Relaxed structures: Pb3Ti2SnO9

Biaxial strain was applied to Pb3Ti2SnO9 in the (001) plane. Positive strain is tensile. Indices refer to the conventional cell of the ordered crystal (Cm). On the tetragonal axes of the simpler crystal in which Ti and Sn aren't told apart, (001) is of the type {111}. The atoms and the rest of the lattice relaxed, so that the only stress is the imposed one.

Pb3Ti2SnO9 (Cm), -0.75% biaxial strain in the (001) plane, relaxed in PBE (VASP):
{"group": "Cm", "cell": {"a": 11.131, "b": 5.431, "c": 7.348, "beta": 102.26}, "sites": [["O", "2a", 0.0046, 0.5, 0.9969], ["O", "2a", 0.1499, 0, 0.3414], ["O", "2a", 0.3199, 0.5, 0.689], ["O", "4b", 0.0803, 0.2488, 0.6682], ["O", "4b", 0.2414, 0.2538, 0.0056], ["O", "4b", 0.4101, 0.2543, 0.3466], ["Pb", "2a", 0.05, 0, 0.9442], ["Pb", "2a", 0.2125, 0.5, 0.2754], ["Pb", "2a", 0.3891, 0, 0.6219], ["Sn", "2a", 0.3701, 0, 0.1328], ["Ti", "2a", 0.0341, 0, 0.4682], ["Ti", "2a", 0.1964, 0.5, 0.7994]]}

Pb3Ti2SnO9 (Cm), +0.75% biaxial strain in the (001) plane, relaxed in PBE (VASP):
{"group": "Cm", "cell": {"a": 11.3, "b": 5.513, "c": 7.299, "beta": 102.72}, "sites": [["O", "2a", 0.0019, 0.5, 0.9952], ["O", "2a", 0.1462, 0, 0.3394], ["O", "2a", 0.3171, 0.5, 0.6887], ["O", "4b", 0.0801, 0.2496, 0.6673], ["O", "4b", 0.2409, 0.2528, 0.0056], ["O", "4b", 0.4094, 0.2554, 0.3456], ["Pb", "2a", 0.0537, 0, 0.9469], ["Pb", "2a", 0.2169, 0.5, 0.2783], ["Pb", "2a", 0.3937, 0, 0.6253], ["Sn", "2a", 0.3699, 0, 0.132], ["Ti", "2a", 0.0337, 0, 0.4679], ["Ti", "2a", 0.1963, 0.5, 0.7992]]}

Pb3Ti2SnO9 (Cm), +1.5% biaxial strain in the (001) plane, relaxed in PBE (VASP):
{"group": "Cm", "cell": {"a": 11.384, "b": 5.554, "c": 7.275, "beta": 102.92}, "sites": [["O", "2a", 0.0005, 0.5, 0.9942], ["O", "2a", 0.1444, 0, 0.3385], ["O", "2a", 0.3155, 0.5, 0.6883], ["O", "4b", 0.08, 0.2501, 0.6669], ["O", "4b", 0.2407, 0.2523, 0.0056], ["O", "4b", 0.4092, 0.256, 0.345], ["Pb", "2a", 0.0556, 0, 0.9483], ["Pb", "2a", 0.2192, 0.5, 0.2799], ["Pb", "2a", 0.3959, 0, 0.627], ["Sn", "2a", 0.3697, 0, 0.1317], ["Ti", "2a", 0.0335, 0, 0.4678], ["Ti", "2a", 0.1961, 0.5, 0.7992]]}

Pb3Ti2SnO9 (Cm), +1.5% biaxial strain in the (001) plane, other dimensions held, relaxed in PBE (VASP):
{"group": "Cm", "cell": {"a": 11.384, "b": 5.554, "c": 7.328, "beta": 102.69}, "sites": [["O", "2a", 0.0008, 0.5, 0.9949], ["O", "2a", 0.1442, 0, 0.3399], ["O", "2a", 0.3151, 0.5, 0.6892], ["O", "4b", 0.0798, 0.2497, 0.6674], ["O", "4b", 0.241, 0.2524, 0.0058], ["O", "4b", 0.4094, 0.2554, 0.3451], ["Pb", "2a", 0.0558, 0, 0.9467], ["Pb", "2a", 0.219, 0.5, 0.2774], ["Pb", "2a", 0.3961, 0, 0.6258], ["Sn", "2a", 0.37, 0, 0.132], ["Ti", "2a", 0.0331, 0, 0.4679], ["Ti", "2a", 0.1958, 0.5, 0.7994]]}
